Trigonal HfCo2Cu from first principles

HfCo2Cu was built from TiCo2Cu (P3m1; itself made from Ti by substitution) by replacing Ti by Hf.

PBEsol: plane-wave DFT (VASP), gave the structure
MACE-MPA-0: machine-learned potential, relaxed for itself

Computing times, on virtual CPUs of a shared Intel Xeon (Granite Rapids) server
Method | k-points | One run
PBEsol (VASP) | 17×17×5 | 2.9 min on 2 CPUs
MACE-MPA-0 | n/a | under 1 s on 1 CPU
One run is the wall time to compute the 4-atom cell from scratch, at fixed geometry with those k-points, plus any analysis of its bands, orbitals and charges, which differs between methods.

A machine-learned potential finds that this structure, once disturbed, distorts and gains at least 316 meV per atom. The density of states is a broadened average over interpolated bands, and can be 20% or more from the value at the Fermi level itself. The Fermi velocity is from interpolated bands, which at times puts it 10 to 20% too low. Bulk HfCo2Cu was computed with parallel spins. At its relaxed geometry under PBEsol, one antiparallel start ends about 165 meV per magnetic atom higher, and no other order was tried.

The crystal is trigonal (P3m1). Its primitive cell in extended XYZ format, in Å:
4
Lattice="2.6958 0 0 -1.3479 2.3347 0 0 0 8.4847" pbc="T T T"
Hf 0 1.556 1.025
Co 0 1.556 5.378
Co 1.348 0.778 7.174
Cu 1.348 0.778 3.392

At 0 K, MACE-MPA-0 finds it unstable, with imaginary vibration in a supercell of 64 atoms (down to 44i cm⁻¹). In PBEsol it is unstable against its elements.

Property | PBEsol | MACE-MPA-0
Formation energy (eV/atom) | 0.305 | 0.267
Spin moment per atom (μB) | 0.82 | n/a
Volume per atom (Å³) | 13.35 | 13.91
Bulk modulus (GPa) | n/a | 114
Density of states at E_F (states/eV per atom) | 0.92 | n/a
Mean Fermi velocity (10⁵ m/s) | 2.7 | n/a

It has no band gap in PBEsol, and the states at the Fermi level are mainly Co d.